Crystal record: Ag5BiF8 (C2/m)

Ag5BiF8 was built from Ag5InF8 (C2/m) by replacing In by Bi.

Method
Our DFT code relaxed the cell in PBEsol, with our DFT code's soft PAW datasets, plane waves to 420 eV, Gaussian smearing of 0.02 eV. That geometry also served for the hybrid HSE06 (VASP). A copy was also relaxed with the machine-learned potential PET-MAD-S 1.6 and r2SCAN (our DFT code).

Computing times, on virtual CPUs of a shared AMD EPYC server
Method | k-points | One run
PBEsol (our DFT code) | 5×5×4 | 57 s on 1 CPU
r2SCAN (our DFT code) | 5×5×4 | 47 s on 1 CPU
M06-SX (VASP) | 3×3×2 | not given
HSE06 (VASP) | 3×3×2 | not given
PET-MAD-S 1.6 | n/a | 1 s on 1 CPU
One run is the wall time to compute the 14-atom cell from scratch, at fixed geometry with those k-points, plus any analysis of its bands, orbitals and charges, which differs between methods.

Spin-orbit coupling is left out of the properties listed below, though the crystal holds Bi.

Structure
Monoclinic, C2/m (No. 12), with a = 9.675 Å, b = 7.528 Å, c = 7.235 Å, β = 121.3°
F 4i (0.742, 0, 0.217), 4i (0.286, 0, 0.213), 8j (0.048, 0.202, 0.309)
Ag 2a (0, 0, 0), 4e (1/4, 1/4, 0), 4i (0.403, 0, 0.595)
Bi 2c (0, 0, 1/2)

Bi has 6 F at 2.26 Å.

Properties
Property | PBEsol | HSE06 | PET-MAD-S 1.6 | r2SCAN
Band gap (eV) | 1.38 | 3.29 | n/a | 1.94
Formation energy (eV/atom) | −1.252 | n/a | −1.521 | −1.505
Volume per atom (Å³) | 16.08 | n/a | 16.19 | 16.18
Bulk modulus (GPa) | 34 | n/a | 41 | 40
Harmonic-mean electron mass (m_e) | 1.566 | n/a | n/a | 1.424
Long-wavelength refractive index | 1.96 | n/a | n/a | 1.82
Shear modulus (GPa) | 6 | n/a | 6 | 6
Debye temperature from elasticity (K) | 125 | n/a | 130 | 128
Highest TO phonon at Γ (cm⁻¹) | 398 | n/a | 417 | 405

In PBEsol the gap is direct; the valence edge is mainly Ag d and F p; the conduction edge is mainly Ag s.

Stability
At 0 K, PBEsol finds it unstable, with imaginary vibration at the zone centre (down to 32i cm⁻¹).